Relaxed structures from a DFT study of interstitial Ti in WSe2 (P63/mmc)

They can include metastable forms and reference structures, such as a clean host or a free molecule. Learned potentials proposed many of the starting structures, and made any amorphous part.

A periodic cell (Se76TiW38, charge +2, atomic moments summing to 1.8 μB), relaxed in r2SCAN+rVV10:
115
Lattice="-11.5501 -8.5737 0 -13.2001 5.7158 0 -6.6001 0 -13.1509" pbc="T T T"
Se -16.465 -7.597 -11.453
Se -24.756 -4.755 -11.508
Se -18.149 -4.759 -11.501
Se -21.459 -4.748 -11.507
Se -14.838 -4.748 -11.508
Se -26.385 -1.898 -11.507
Se -23.099 -1.902 -11.513
Se -19.799 -1.91 -11.507
Se -16.496 -1.91 -11.511
Se -13.195 -1.894 -11.512
Se -9.9 -1.901 -11.503
Se -21.454 0.941 -11.508
Se -18.146 0.938 -11.507
Se -24.743 0.96 -11.509
Se -14.858 0.957 -11.511
Se -11.566 0.962 -11.508
Se -8.285 0.979 -11.453
Se -19.798 3.769 -11.455
Se -16.499 3.813 -11.502
W -18.15 -6.642 -9.811
W -14.815 -6.645 -9.83
W -26.403 -3.803 -9.841
W -23.104 -3.802 -9.845
W -19.802 -3.813 -9.84
W -16.495 -3.811 -9.841
W -13.194 -3.799 -9.847
W -21.453 -0.956 -9.845
W -18.146 -0.959 -9.845
W -8.268 -0.961 -9.814
W -24.743 -0.948 -9.846
W -14.85 -0.949 -9.849
W -11.549 -0.943 -9.843
W -23.095 1.91 -9.842
W -19.8 1.867 -9.829
W -16.506 1.906 -9.842
W -13.21 1.91 -9.846
W -9.935 1.928 -9.83
W -18.131 4.754 -9.812
Se -16.481 -7.608 -8.168
Se -11.546 -4.756 -8.182
Se -21.461 -4.748 -8.171
Se -18.147 -4.747 -8.164
Se -14.835 -4.745 -8.173
Se -26.383 -1.898 -8.172
Se -23.099 -1.902 -8.179
Se -19.799 -1.905 -8.181
Se -16.493 -1.904 -8.181
Se -13.199 -1.895 -8.183
Se -9.91 -1.905 -8.167
Se -21.455 0.941 -8.171
Se -18.145 0.937 -8.171
Se -14.854 0.953 -8.182
Se -11.568 0.961 -8.173
Se -8.267 0.966 -8.169
Se -19.8 3.793 -8.168
Se -16.49 3.806 -8.165
Se -13.202 3.816 -8.182
Se -18.148 -6.674 -4.969
Se -14.86 -6.664 -4.986
Se -11.55 -6.651 -4.983
Se -23.083 -3.823 -4.983
Se -19.783 -3.819 -4.978
Se -16.496 -3.811 -4.969
Se -13.205 -3.795 -4.98
Se -9.895 -3.799 -4.98
Se -21.44 -0.953 -4.984
Se -18.151 -0.963 -4.969
Se -14.857 -0.954 -4.97
Se -11.551 -0.952 -4.97
Se -8.251 -0.956 -4.972
Se -4.968 -0.96 -4.98
Se -19.804 1.898 -4.969
Se -16.516 1.887 -4.979
Se -13.203 1.889 -4.987
Se -9.889 1.891 -4.98
Se -14.869 4.75 -4.983
W -13.219 -7.612 -3.339
W -21.415 -4.786 -3.321
W -18.14 -4.768 -3.305
W -14.844 -4.764 -3.31
W -8.256 -4.768 -3.309
W -11.55 -4.725 -3.322
W -23.082 -1.897 -3.337
W -19.801 -1.915 -3.308
W -16.5 -1.909 -3.303
W -13.204 -1.899 -3.306
W -9.897 -1.902 -3.306
W -6.607 -1.91 -3.306
W -18.157 0.941 -3.305
W -8.246 0.944 -3.306
W -4.947 0.945 -3.31
W -14.855 0.953 -3.311
W -11.548 0.955 -3.312
W -16.535 3.787 -3.322
W -13.2 3.784 -3.34
Se -11.552 -6.627 -1.697
Se -23.066 -3.836 -1.697
Se -13.202 1.901 -1.651
Se -14.885 4.739 -1.699
Se -14.85 -6.671 -1.65
Se -19.784 -3.82 -1.643
Se -16.492 -3.815 -1.64
Se -13.204 -3.796 -1.644
Se -9.896 -3.799 -1.644
Se -6.607 -3.818 -1.642
Se -21.45 -0.957 -1.648
Se -18.155 -0.964 -1.64
Se -8.251 -0.956 -1.638
Se -4.965 -0.96 -1.644
Se -14.854 -0.948 -1.641
Se -11.551 -0.948 -1.644
Se -16.513 1.889 -1.644
Se -9.891 1.89 -1.644
Se -6.594 1.897 -1.643
Ti -0.002 0 0

A periodic cell (Se76TiW38, charge -1, atomic moments summing to 4 μB), relaxed in r2SCAN+rVV10:
115
Lattice="-11.5501 -8.5737 0 -13.2001 5.7158 0 -6.6001 0 -13.1509" pbc="T T T"
Ti -28.053 -0.936 -12.739
Se -24.756 -4.771 -11.467
Se -21.451 -4.758 -11.478
Se -18.143 -4.764 -11.478
Se -26.301 -1.963 -11.451
Se -23.098 -1.895 -11.466
Se -19.797 -1.906 -11.479
Se -16.507 -1.906 -11.463
Se -13.188 -1.901 -11.466
Se -9.898 -1.904 -11.478
Se -14.852 0.95 -11.477
Se -24.756 0.953 -11.472
Se -21.454 0.953 -11.48
Se -18.148 0.957 -11.481
Se -11.549 0.954 -11.487
Se -8.251 0.965 -11.463
Se -19.795 3.804 -11.468
Se -16.501 3.817 -11.475
Se -16.601 -7.681 -11.447
Se -14.847 -4.638 -11.44
W -14.852 -6.669 -9.778
W -18.178 -6.629 -9.771
W -26.415 -3.855 -9.773
W -23.103 -3.809 -9.812
W -19.793 -3.813 -9.812
W -16.546 -3.801 -9.768
W -13.155 -3.79 -9.768
W -21.445 -0.953 -9.812
W -14.847 -0.953 -9.81
W -8.248 -0.953 -9.812
W -24.723 -0.921 -9.771
W -18.151 -0.945 -9.812
W -11.547 -0.941 -9.811
W -23.103 1.905 -9.81
W -19.804 1.903 -9.813
W -16.5 1.912 -9.812
W -13.194 1.899 -9.813
W -9.909 1.906 -9.813
W -18.14 4.718 -9.771
Se -21.451 -4.762 -8.155
Se -19.798 -1.903 -8.152
Se -9.898 -1.901 -8.152
Se -21.449 0.953 -8.151
Se -18.151 0.955 -8.152
Se -14.848 0.953 -8.152
Se -16.507 -7.625 -8.131
Se -14.849 -4.756 -8.13
Se -18.174 -4.748 -8.104
Se -11.526 -4.749 -8.109
Se -26.399 -1.911 -8.133
Se -23.083 -1.912 -8.137
Se -16.502 -1.885 -8.136
Se -13.191 -1.879 -8.131
Se -8.268 0.949 -8.138
Se -11.548 0.956 -8.145
Se -19.816 3.797 -8.135
Se -16.501 3.783 -8.106
Se -13.187 3.794 -8.137
Se -11.607 -6.654 -5.053
Se -23.117 -3.867 -5.055
Se -19.785 -3.865 -5.053
Se -9.939 -3.767 -5.054
Se -21.449 -0.951 -5.083
Se -18.094 -0.938 -5.053
Se -19.759 1.948 -5.056
Se -18.143 -6.682 -4.975
Se -14.866 -6.667 -4.975
Se -16.491 -3.816 -4.979
Se -13.216 -3.799 -4.976
Se -14.835 -0.95 -4.973
Se -11.56 -0.942 -4.973
Se -8.25 -0.941 -4.979
Se -4.943 -0.939 -4.972
Se -16.482 1.913 -4.977
Se -13.207 1.891 -4.973
Se -9.903 1.887 -4.978
Se -14.861 4.759 -4.981
W -8.248 -4.684 -3.453
W -23.166 -1.946 -3.454
W -19.734 -1.943 -3.452
W -11.536 -4.769 -3.356
W -21.451 -4.748 -3.357
W -18.163 0.947 -3.356
W -13.202 -7.614 -3.331
W -18.157 -4.768 -3.331
W -14.851 -4.77 -3.308
W -16.497 -1.897 -3.329
W -13.197 -1.901 -3.303
W -9.906 -1.908 -3.33
W -6.596 -1.91 -3.331
W -14.849 0.946 -3.303
W -11.555 0.954 -3.304
W -8.246 0.956 -3.309
W -4.949 0.955 -3.3
W -16.503 3.813 -3.31
W -13.195 3.809 -3.331
Se -21.45 -0.954 -1.956
Se -11.513 -6.679 -1.698
Se -23.09 -3.774 -1.697
Se -19.81 -3.774 -1.697
Se -16.511 -3.805 -1.658
Se -13.177 -3.826 -1.659
Se -9.873 -3.838 -1.697
Se -6.628 -3.839 -1.695
Se -18.186 -0.962 -1.698
Se -8.251 -0.962 -1.657
Se -16.524 1.894 -1.659
Se -9.9 1.933 -1.66
Se -14.841 4.768 -1.656
Se -14.839 -6.672 -1.64
Se -14.858 -0.959 -1.639
Se -11.539 -0.956 -1.642
Se -4.959 -0.962 -1.643
Se -13.202 1.918 -1.643
Se -6.604 1.917 -1.641

A periodic cell (Se76TiW38, charge +1, atomic moments summing to 2.5 μB), relaxed in r2SCAN+rVV10:
115
Lattice="-11.5501 -8.5737 0 -13.2001 5.7158 0 -6.6001 0 -13.1509" pbc="T T T"
Se -24.758 -4.754 -11.513
Se -21.451 -4.758 -11.509
Se -18.149 -4.775 -11.496
Se -14.844 -4.757 -11.508
Se -26.398 -1.899 -11.507
Se -23.099 -1.9 -11.521
Se -19.798 -1.909 -11.513
Se -16.498 -1.912 -11.517
Se -13.19 -1.895 -11.516
Se -9.886 -1.892 -11.495
Se -24.742 0.963 -11.512
Se -21.449 0.954 -11.507
Se -18.15 0.952 -11.509
Se -14.86 0.962 -11.517
Se -11.553 0.96 -11.51
Se -16.514 3.823 -11.495
Se -16.495 -7.616 -11.412
Se -8.253 0.958 -11.412
Se -19.798 3.806 -11.411
W -23.1 -3.802 -9.853
W -13.197 -3.8 -9.852
W -24.745 -0.95 -9.852
W -21.453 -0.952 -9.852
W -18.145 -0.954 -9.852
W -14.849 -0.948 -9.858
W -13.206 1.908 -9.853
W -18.15 -6.63 -9.77
W -14.821 -6.647 -9.823
W -26.406 -3.806 -9.839
W -19.796 -3.812 -9.84
W -16.501 -3.812 -9.841
W -8.278 -0.968 -9.769
W -11.546 -0.946 -9.841
W -23.097 1.915 -9.839
W -19.799 1.874 -9.823
W -16.504 1.912 -9.841
W -9.929 1.925 -9.826
W -18.121 4.748 -9.768
Se -11.551 -4.76 -8.188
Se -21.46 -4.745 -8.174
Se -14.836 -4.742 -8.173
Se -26.38 -1.899 -8.171
Se -23.098 -1.902 -8.188
Se -19.799 -1.899 -8.189
Se -16.493 -1.898 -8.19
Se -13.204 -1.896 -8.189
Se -21.457 0.939 -8.173
Se -18.141 0.936 -8.172
Se -14.849 0.951 -8.19
Se -11.569 0.961 -8.174
Se -13.196 3.814 -8.189
Se -16.475 -7.603 -8.136
Se -18.148 -4.724 -8.145
Se -9.93 -1.916 -8.145
Se -8.274 0.971 -8.137
Se -19.799 3.784 -8.134
Se -16.47 3.795 -8.145
Se -18.154 -6.672 -4.961
Se -14.88 -6.653 -5.006
Se -11.551 -6.642 -5.017
Se -23.076 -3.828 -5.014
Se -19.781 -3.819 -4.977
Se -16.501 -3.808 -4.961
Se -13.209 -3.794 -4.979
Se -9.893 -3.797 -4.978
Se -18.146 -0.962 -4.962
Se -14.857 -0.959 -4.961
Se -11.551 -0.959 -4.962
Se -8.252 -0.956 -4.963
Se -4.971 -0.959 -4.98
Se -21.42 -0.942 -5.006
Se -19.8 1.902 -4.963
Se -16.514 1.884 -4.978
Se -13.202 1.866 -5.006
Se -9.89 1.887 -4.977
Se -14.875 4.745 -5.015
W -13.229 -7.606 -3.383
W -23.072 -1.89 -3.382
W -13.2 3.772 -3.381
W -21.421 -4.783 -3.325
W -18.144 -4.766 -3.298
W -14.846 -4.77 -3.31
W -8.254 -4.773 -3.312
W -11.552 -4.732 -3.328
W -19.804 -1.911 -3.31
W -16.501 -1.91 -3.293
W -13.205 -1.904 -3.299
W -9.897 -1.906 -3.299
W -6.606 -1.907 -3.299
W -18.153 0.942 -3.299
W -8.25 0.944 -3.298
W -4.944 0.948 -3.312
W -14.85 0.955 -3.31
W -11.554 0.954 -3.311
W -16.529 3.789 -3.328
Se -14.837 -6.681 -1.655
Se -11.552 -6.664 -1.74
Se -23.097 -3.815 -1.739
Se -21.464 -0.966 -1.656
Se -13.201 1.917 -1.655
Se -14.855 4.758 -1.739
Se -19.797 -3.818 -1.641
Se -16.491 -3.82 -1.634
Se -13.2 -3.81 -1.642
Se -9.901 -3.812 -1.644
Se -6.608 -3.82 -1.639
Se -18.16 -0.963 -1.634
Se -8.251 -0.957 -1.629
Se -4.952 -0.959 -1.644
Se -14.852 -0.946 -1.634
Se -11.552 -0.948 -1.638
Se -16.506 1.899 -1.643
Se -9.899 1.9 -1.642
Se -6.592 1.896 -1.638
Ti 0 0 0

A periodic cell (Se76TiW38, charge +3, atomic moments summing to 0.9 μB), relaxed in r2SCAN+rVV10:
115
Lattice="-11.5501 -8.5737 0 -13.2001 5.7158 0 -6.6001 0 -13.1509" pbc="T T T"
Ti -6.61 -0.008 -13.138
Se -16.47 -7.568 -11.499
Se -24.749 -4.755 -11.511
Se -21.461 -4.736 -11.51
Se -18.144 -4.734 -11.507
Se -14.831 -4.737 -11.51
Se -26.375 -1.896 -11.515
Se -23.096 -1.902 -11.512
Se -19.796 -1.909 -11.508
Se -16.49 -1.906 -11.507
Se -13.197 -1.894 -11.512
Se -9.915 -1.908 -11.524
Se -21.457 0.929 -11.521
Se -18.135 0.926 -11.517
Se -24.743 0.957 -11.514
Se -14.852 0.953 -11.512
Se -11.571 0.964 -11.518
Se -8.273 1.016 -11.497
Se -19.787 3.752 -11.519
Se -16.478 3.806 -11.52
W -8.256 -0.95 -9.872
W -11.545 -0.939 -9.853
W -23.088 1.909 -9.855
W -19.797 1.871 -9.855
W -16.504 1.907 -9.851
W -18.131 4.764 -9.866
W -18.144 -6.633 -9.832
W -14.814 -6.646 -9.846
W -26.398 -3.799 -9.85
W -23.103 -3.801 -9.844
W -19.799 -3.809 -9.84
W -16.49 -3.807 -9.84
W -13.186 -3.798 -9.847
W -21.447 -0.955 -9.846
W -18.143 -0.959 -9.845
W -24.739 -0.946 -9.847
W -14.845 -0.948 -9.844
W -13.206 1.913 -9.848
W -9.931 1.929 -9.848
Se -16.485 -7.615 -8.197
Se -21.457 -4.758 -8.176
Se -18.144 -4.751 -8.169
Se -14.831 -4.755 -8.177
Se -11.536 -4.754 -8.185
Se -26.387 -1.895 -8.179
Se -23.096 -1.9 -8.178
Se -19.797 -1.904 -8.178
Se -16.491 -1.903 -8.177
Se -13.188 -1.894 -8.183
Se -9.885 -1.894 -8.197
Se -18.15 0.948 -8.182
Se -21.444 0.951 -8.183
Se -14.854 0.959 -8.183
Se -11.557 0.962 -8.181
Se -8.257 0.958 -8.201
Se -19.797 3.809 -8.215
Se -16.504 3.819 -8.19
Se -13.205 3.818 -8.182
Se -18.147 -6.675 -4.969
Se -14.847 -6.676 -4.962
Se -23.093 -3.817 -4.953
Se -19.794 -3.821 -4.969
Se -16.496 -3.817 -4.968
Se -13.2 -3.806 -4.968
Se -9.907 -3.809 -4.968
Se -21.463 -0.963 -4.958
Se -18.161 -0.964 -4.968
Se -14.859 -0.956 -4.973
Se -11.553 -0.954 -4.972
Se -8.255 -0.958 -4.972
Se -4.965 -0.963 -4.973
Se -19.814 1.896 -4.966
Se -16.52 1.896 -4.974
Se -13.206 1.892 -4.982
Se -9.893 1.9 -4.974
Se -14.866 4.756 -4.956
Se -11.554 -6.667 -4.939
W -13.219 -7.622 -3.288
W -21.422 -4.785 -3.303
W -18.144 -4.771 -3.302
W -14.847 -4.765 -3.3
W -8.263 -4.767 -3.297
W -11.553 -4.732 -3.295
W -23.092 -1.907 -3.285
W -19.805 -1.919 -3.3
W -16.505 -1.911 -3.306
W -13.207 -1.9 -3.305
W -9.903 -1.903 -3.304
W -6.612 -1.912 -3.304
W -18.164 0.94 -3.304
W -14.86 0.949 -3.311
W -8.248 0.943 -3.306
W -4.953 0.941 -3.302
W -11.551 0.951 -3.31
W -16.538 3.788 -3.306
W -13.205 3.776 -3.321
Se -23.082 -3.866 -1.654
Se -14.88 4.711 -1.657
Se -14.871 -6.665 -1.632
Se -11.559 -6.622 -1.632
Se -19.78 -3.821 -1.634
Se -16.498 -3.811 -1.639
Se -13.214 -3.787 -1.633
Se -9.894 -3.79 -1.63
Se -6.608 -3.816 -1.638
Se -21.437 -0.951 -1.63
Se -18.154 -0.964 -1.64
Se -14.86 -0.952 -1.643
Se -8.254 -0.956 -1.639
Se -4.975 -0.962 -1.636
Se -11.554 -0.949 -1.642
Se -16.519 1.88 -1.641
Se -13.206 1.878 -1.645
Se -9.891 1.881 -1.64
Se -6.601 1.897 -1.639

A periodic cell (Se36TiW18, atomic moments summing to 1.7 μB), relaxed in r2SCAN+rVV10:
55
Lattice="9.9001 0 0 4.95 8.5737 0 0 0 13.1509" pbc="T T T"
Se 4.948 0.939 1.694
Se 8.251 0.941 1.694
Se 1.649 0.955 1.688
Se 3.284 3.817 1.69
Se 6.594 3.81 1.693
Se 9.91 3.825 1.696
Se 4.936 6.683 1.693
Se 8.271 6.676 1.684
Se 11.573 6.658 1.916
W 6.604 7.607 3.348
W 3.306 1.914 3.353
W 6.595 1.886 3.353
W 9.884 1.907 3.35
W 11.554 4.685 3.426
W 4.928 4.769 3.35
W 8.247 4.776 3.354
W 9.842 7.651 3.42
W 13.251 7.653 3.421
Se 1.649 0.953 4.999
Se 4.943 0.984 5.043
Se 8.254 0.984 5.042
Se 3.33 3.793 5.048
Se 6.594 3.813 4.996
Se 9.861 3.796 5.04
Se 4.978 6.663 5.04
Se 8.222 6.661 5.043
Se 11.549 6.666 5.047
Se 3.284 1.91 8.017
Se 6.633 1.952 8.041
Se 11.569 4.747 8.033
Se 4.98 4.786 8.042
Se 6.592 7.643 8.042
Se 9.907 1.912 8.058
Se 8.25 4.785 8.056
Se 13.192 7.634 8.066
Se 9.903 7.66 8.057
W 1.664 0.962 9.726
W 8.244 0.993 9.711
W 4.95 1.055 9.681
W 3.341 3.791 9.682
W 6.615 3.84 9.729
W 9.91 3.821 9.711
W 11.536 6.636 9.669
W 4.965 6.676 9.714
W 8.222 6.703 9.706
Se 11.592 4.652 11.346
Se 9.783 7.757 11.34
Se 3.3 1.924 11.398
Se 6.604 1.935 11.388
Se 9.899 1.914 11.383
Se 4.95 4.775 11.386
Se 8.264 4.795 11.382
Se 6.591 7.632 11.395
Se 13.21 7.641 11.354
Ti 11.39 6.625 12.698

A periodic cell (Se36TiW18, charge +3, net moment 1 μB), relaxed in HSE06:
55
Lattice="9.9001 0 0 4.95 8.5737 0 0 0 13.1509" pbc="T T T"
Ti 14.84 8.568 0.011
Se 3.297 3.813 1.648
Se 6.603 3.816 1.639
Se 11.539 6.667 1.649
Se 1.679 0.981 1.669
Se 4.947 0.956 1.65
Se 8.225 1.004 1.655
Se 9.902 3.833 1.651
Se 4.971 6.625 1.651
Se 8.265 6.666 1.651
W 3.314 1.916 3.306
W 6.574 1.918 3.3
W 9.895 1.927 3.308
W 4.947 4.735 3.299
W 8.24 4.759 3.303
W 11.55 4.761 3.304
W 6.612 7.612 3.301
W 9.897 7.625 3.304
W 13.19 7.618 3.284
Se 1.655 0.959 4.946
Se 8.246 0.957 4.939
Se 4.949 6.667 4.936
Se 11.564 6.68 4.949
Se 4.953 0.961 4.963
Se 3.306 3.815 4.963
Se 6.595 3.81 4.962
Se 9.901 3.82 4.959
Se 8.251 6.672 4.957
Se 3.289 1.896 8.192
Se 6.599 1.903 8.186
Se 9.901 1.908 8.206
Se 4.95 4.754 8.184
Se 8.256 4.764 8.185
Se 11.542 4.759 8.182
Se 6.605 7.616 8.203
Se 9.895 7.611 8.182
Se 13.194 7.614 8.199
W 4.954 0.949 9.839
W 8.239 0.963 9.841
W 3.3 3.813 9.84
W 6.61 3.814 9.841
W 9.904 3.836 9.848
W 4.956 6.647 9.835
W 8.273 6.657 9.846
W 11.535 6.657 9.839
W 1.662 0.956 9.854
Se 3.31 1.907 11.493
Se 6.585 1.907 11.492
Se 9.884 1.938 11.493
Se 4.948 4.742 11.492
Se 8.246 4.758 11.506
Se 11.553 4.76 11.497
Se 6.618 7.58 11.49
Se 9.902 7.619 11.495
Se 13.174 7.595 11.471

A periodic cell (Se36TiW18, charge +2, net moment 2 μB), relaxed in HSE06:
55
Lattice="9.9001 0 0 4.95 8.5737 0 0 0 13.1509" pbc="T T T"
Se 1.68 0.973 1.733
Se 4.952 0.959 1.689
Se 8.222 0.976 1.727
Se 3.302 3.816 1.687
Se 6.603 3.817 1.681
Se 9.902 3.821 1.69
Se 4.953 6.639 1.729
Se 8.256 6.672 1.692
Se 11.549 6.673 1.692
W 3.318 1.92 3.348
W 6.577 1.922 3.347
W 4.949 4.738 3.346
W 8.244 4.762 3.34
W 11.549 4.763 3.341
W 9.897 7.624 3.342
W 9.895 1.922 3.359
W 6.611 7.612 3.361
W 13.184 7.615 3.359
Se 1.661 0.964 4.994
Se 4.953 0.96 5.001
Se 8.242 0.964 4.995
Se 3.303 3.817 5.001
Se 6.601 3.815 5.002
Se 9.901 3.823 4.997
Se 4.951 6.661 4.996
Se 8.258 6.668 4.998
Se 11.546 6.67 4.998
Se 3.303 1.904 8.146
Se 6.591 1.905 8.146
Se 9.898 1.913 8.148
Se 4.948 4.751 8.147
Se 8.248 4.758 8.143
Se 11.546 4.757 8.143
Se 6.608 7.609 8.149
Se 9.896 7.614 8.144
Se 13.188 7.61 8.15
W 4.953 0.95 9.803
W 1.666 0.959 9.785
W 8.239 0.962 9.783
W 3.301 3.811 9.803
W 6.605 3.811 9.804
W 9.9 3.835 9.798
W 4.955 6.651 9.785
W 8.272 6.652 9.798
W 11.531 6.654 9.796
Se 9.897 1.934 11.415
Se 6.628 7.598 11.417
Se 13.169 7.601 11.411
Se 3.3 1.901 11.452
Se 6.594 1.901 11.453
Se 4.948 4.753 11.454
Se 8.246 4.756 11.463
Se 11.547 4.757 11.457
Se 9.898 7.614 11.455
Ti 9.898 0 13.148

A periodic cell (Se36TiW18, charge +1, net moment 3 μB), relaxed in HSE06:
{"group": "P-1", "cell": {"a": 9.9, "b": 9.9, "c": 13.151, "alpha": 90.0, "beta": 90.0, "gamma": 120.0}, "sites": [["Se", "2i", 0.0531, 0.276, 0.1176], ["Se", "2i", 0.0555, 0.6101, 0.3705], ["Se", "2i", 0.0556, 0.9437, 0.3702], ["Se", "2i", 0.0556, 0.6105, 0.1187], ["Se", "2i", 0.0557, 0.9436, 0.1187], ["Se", "2i", 0.0563, 0.2775, 0.3697], ["Se", "2i", 0.2753, 0.3882, 0.8827], ["Se", "2i", 0.2763, 0.0534, 0.8822], ["Se", "2i", 0.2765, 0.724, 0.8823], ["Se", "2i", 0.2775, 0.3894, 0.6347], ["Se", "2i", 0.278, 0.0569, 0.6305], ["Se", "2i", 0.2781, 0.7225, 0.6303], ["Se", "2i", 0.3879, 0.275, 0.1175], ["Se", "2i", 0.388, 0.6118, 0.1173], ["Se", "2i", 0.3888, 0.9438, 0.1188], ["Se", "2i", 0.3889, 0.6105, 0.3653], ["Se", "2i", 0.3889, 0.9437, 0.3703], ["Se", "2i", 0.3891, 0.2776, 0.365], ["Ti", "1h", 0.5, 0.5, 0.5], ["W", "2i", 0.053, 0.2767, 0.7556], ["W", "2i", 0.0551, 0.944, 0.7556], ["W", "2i", 0.0555, 0.6114, 0.7556], ["W", "2i", 0.2752, 0.388, 0.2409], ["W", "2i", 0.2768, 0.7233, 0.2443], ["W", "2i", 0.277, 0.0536, 0.2444], ["W", "2i", 0.3868, 0.612, 0.7591], ["W", "2i", 0.3873, 0.2749, 0.759], ["W", "2i", 0.3884, 0.9439, 0.7556]]}

A periodic cell (Se36TiW18, net moment 2 μB), relaxed in HSE06:
55
Lattice="9.9001 0 0 4.95 8.5737 0 0 0 13.1509" pbc="T T T"
Se 4.951 0.96 1.687
Se 3.304 3.809 1.7
Se 6.6 3.818 1.693
Se 9.902 3.821 1.688
Se 8.255 6.673 1.701
Se 11.551 6.676 1.706
Se 1.633 0.952 1.777
Se 8.261 0.959 1.77
Se 4.952 6.667 1.756
W 3.32 1.905 3.356
W 6.575 1.913 3.353
W 9.889 1.974 3.405
W 4.948 4.754 3.357
W 8.264 4.765 3.354
W 11.537 4.762 3.354
W 6.617 7.585 3.4
W 9.896 7.635 3.353
W 13.18 7.596 3.398
Se 1.657 0.961 5.019
Se 4.956 0.963 5.016
Se 8.241 0.964 5.021
Se 3.306 3.808 5.006
Se 6.601 3.814 5.007
Se 9.905 3.853 5.039
Se 4.951 6.651 5.031
Se 8.28 6.662 5.026
Se 11.529 6.664 5.021
Se 3.321 1.91 8.123
Se 6.57 1.912 8.118
Se 9.9 1.922 8.113
Se 4.945 4.721 8.106
Se 8.248 4.76 8.137
Se 11.544 4.765 8.138
Se 6.609 7.609 8.123
Se 9.894 7.61 8.129
Se 13.192 7.612 8.126
W 1.67 0.976 9.747
W 8.233 0.989 9.743
W 4.961 6.601 9.74
W 4.954 0.938 9.791
W 3.312 3.812 9.79
W 6.586 3.808 9.79
W 9.902 3.82 9.787
W 8.274 6.66 9.791
W 11.53 6.668 9.788
Se 3.299 1.897 11.438
Se 6.595 1.9 11.444
Se 9.898 1.906 11.387
Se 11.545 4.764 11.444
Se 6.588 7.615 11.376
Se 13.217 7.621 11.367
Se 4.947 4.753 11.456
Se 8.249 4.756 11.451
Se 9.899 7.614 11.457
Ti 9.896 0.004 13.148

A periodic cell (Se36TiW18, charge -1, net moment 5 μB), relaxed in HSE06:
55
Lattice="9.9001 0 0 4.95 8.5737 0 0 0 13.1509" pbc="T T T"
Ti 3.297 1.913 0.439
Se 1.545 0.891 1.746
Se 6.606 3.813 1.737
Se 9.904 3.81 1.735
Se 8.251 6.671 1.738
Se 5.05 0.899 1.75
Se 8.251 0.966 1.762
Se 3.306 3.926 1.752
Se 4.959 6.662 1.758
Se 11.543 6.663 1.753
W 3.3 1.905 3.393
W 6.614 1.938 3.42
W 9.871 1.936 3.425
W 4.985 4.76 3.419
W 8.252 4.76 3.393
W 11.511 4.765 3.421
W 6.608 7.576 3.425
W 9.884 7.581 3.421
W 13.189 7.61 3.392
Se 1.658 0.955 5.037
Se 4.944 0.953 5.039
Se 3.3 3.806 5.04
Se 8.246 0.943 5.058
Se 6.624 3.823 5.071
Se 9.884 3.82 5.071
Se 8.251 6.65 5.069
Se 4.941 6.668 5.058
Se 11.555 6.67 5.058
Se 3.302 1.905 8.084
Se 6.629 1.921 8.083
Se 9.869 1.913 8.082
Se 4.981 4.776 8.085
Se 8.256 4.767 8.139
Se 11.52 4.779 8.084
Se 6.589 7.59 8.08
Se 9.904 7.585 8.081
Se 13.196 7.619 8.131
W 1.596 0.92 9.693
W 5.014 0.914 9.695
W 3.303 3.884 9.696
W 8.251 0.971 9.764
W 6.598 3.807 9.765
W 9.923 3.797 9.765
W 4.967 6.662 9.762
W 8.25 6.701 9.763
W 11.535 6.66 9.76
Se 3.301 1.902 11.211
Se 6.578 1.897 11.415
Se 9.919 1.888 11.417
Se 4.936 4.748 11.413
Se 8.255 4.768 11.406
Se 11.565 4.752 11.415
Se 6.594 7.646 11.416
Se 9.9 7.638 11.415
Se 13.196 7.617 11.41

A periodic cell (Se36TiW18, charge +4), relaxed in HSE06:
55
Lattice="9.9001 0 0 4.95 8.5737 0 0 0 13.1509" pbc="T T T"
Ti 9.892 0.004 0.047
Se 1.704 0.986 1.586
Se 4.95 0.958 1.611
Se 8.193 0.995 1.58
Se 3.3 3.816 1.607
Se 6.607 3.819 1.592
Se 9.905 3.843 1.602
Se 4.955 6.606 1.582
Se 8.275 6.665 1.605
Se 11.532 6.663 1.607
W 9.893 1.919 3.225
W 6.606 7.612 3.228
W 13.188 7.617 3.227
W 3.311 1.916 3.258
W 6.58 1.923 3.255
W 4.952 4.736 3.255
W 8.239 4.759 3.257
W 11.553 4.761 3.263
W 9.897 7.628 3.264
Se 1.642 0.954 4.882
Se 4.955 0.967 4.922
Se 8.258 0.957 4.884
Se 3.309 3.814 4.923
Se 6.6 3.813 4.924
Se 9.9 3.802 4.903
Se 4.952 6.677 4.883
Se 8.239 6.678 4.907
Se 11.568 6.683 4.908
Se 3.286 1.893 8.229
Se 6.609 1.897 8.232
Se 4.95 4.767 8.234
Se 8.255 4.764 8.227
Se 11.536 4.762 8.226
Se 9.895 7.601 8.228
Se 9.897 1.901 8.257
Se 6.596 7.614 8.255
Se 13.203 7.617 8.26
W 4.953 0.945 9.877
W 1.665 0.957 9.903
W 8.242 0.963 9.907
W 3.296 3.814 9.878
W 6.612 3.815 9.885
W 9.898 3.832 9.896
W 4.958 6.651 9.906
W 8.264 6.655 9.896
W 11.541 6.659 9.892
Se 3.315 1.909 11.531
Se 6.576 1.908 11.535
Se 4.945 4.733 11.537
Se 11.552 4.757 11.539
Se 9.899 7.618 11.535
Se 9.899 1.937 11.561
Se 8.241 4.755 11.553
Se 6.627 7.597 11.565
Se 13.171 7.598 11.557
